Relaxed structures: ScIn3O6

In ScIn3O6, every In atom was replaced by Al, Ga or Bi. Each began in the structure of ScIn3O6, and the atoms and the lattice relaxed within its symmetry.

ScGa3O6 (R-3), held on the lattice of ScIn3O6, relaxed in PBE (VASP):
{"group": "R-3", "cell": {"a": 5.523, "c": 14.701}, "sites": [["Ga", "3b", 0, 0, 0.5], ["Ga", "6c", 0, 0, 0.1966], ["O", "18f", 0.0056, 0.3122, 0.0965], ["Sc", "3a", 0, 0, 0]]}
